Relaxed structures: MoReS4

In MoReS4, every Mo atom was replaced by Nb or W. Each began in the structure of MoReS4, and the atoms and the lattice relaxed within its symmetry.

WReS4 (P-3m1), unstable to distortion according to a learned potential, relaxed in PBE+D3(BJ) (GPAW):
{"group": "P-3m1", "cell": {"a": 3.144, "c": 23.945}, "sites": [["Re", "2d", "1/3", "2/3", 0.123], ["S", "2d", "1/3", "2/3", 0.3074], ["S", "2d", "1/3", "2/3", 0.4394], ["S", "2d", "1/3", "2/3", 0.8128], ["S", "2d", "1/3", "2/3", 0.9436], ["W", "2d", "1/3", "2/3", 0.6266]]}
